Relaxed structures: CdSn4S5

Biaxial strain was applied to CdSn4S5 in the (001) plane. Positive strain is tensile. The atoms and the rest of the lattice relaxed, so that the only stress is the imposed one.

CdSn4S5 (I4/mmm), unstable to distortion according to a learned potential, relaxed in PBEsol (VASP):
{"group": "I4/mmm", "cell": {"a": 4.036, "c": 28.327}, "sites": [["Cd", "2a", 0, 0, 0], ["S", "2b", 0, 0, 0.5], ["S", "4e", 0, 0, 0.0927], ["S", "4e", 0, 0, 0.2979], ["Sn", "4e", 0, 0, 0.201], ["Sn", "4e", 0, 0, 0.4044]]}

CdSn4S5 (I4/mmm), -0.75% biaxial strain in the (001) plane, relaxed in PBEsol (VASP):
{"group": "I4/mmm", "cell": {"a": 4.006, "c": 28.379}, "sites": [["Cd", "2a", 0, 0, 0], ["S", "2b", 0, 0, 0.5], ["S", "4e", 0, 0, 0.0929], ["S", "4e", 0, 0, 0.2981], ["Sn", "4e", 0, 0, 0.201], ["Sn", "4e", 0, 0, 0.4041]]}

CdSn4S5 (I4/mmm), +0.75% biaxial strain in the (001) plane, relaxed in PBEsol (VASP):
{"group": "I4/mmm", "cell": {"a": 4.066, "c": 28.281}, "sites": [["Cd", "2a", 0, 0, 0], ["S", "2b", 0, 0, 0.5], ["S", "4e", 0, 0, 0.0924], ["S", "4e", 0, 0, 0.2978], ["Sn", "4e", 0, 0, 0.2011], ["Sn", "4e", 0, 0, 0.4046]]}

CdSn4S5 (I4/mmm), +1.5% biaxial strain in the (001) plane, relaxed in PBEsol (VASP):
{"group": "I4/mmm", "cell": {"a": 4.097, "c": 28.229}, "sites": [["Cd", "2a", 0, 0, 0], ["S", "2b", 0, 0, 0.5], ["S", "4e", 0, 0, 0.0921], ["S", "4e", 0, 0, 0.2978], ["Sn", "4e", 0, 0, 0.2012], ["Sn", "4e", 0, 0, 0.4049]]}

CdSn4S5 (I4/mmm), +1.5% biaxial strain in the (001) plane, other dimensions held, relaxed in PBEsol (VASP):
{"group": "I4/mmm", "cell": {"a": 4.097, "c": 28.331}, "sites": [["Cd", "2a", 0, 0, 0], ["S", "2b", 0, 0, 0.5], ["S", "4e", 0, 0, 0.0917], ["S", "4e", 0, 0, 0.2973], ["Sn", "4e", 0, 0, 0.2014], ["Sn", "4e", 0, 0, 0.4052]]}
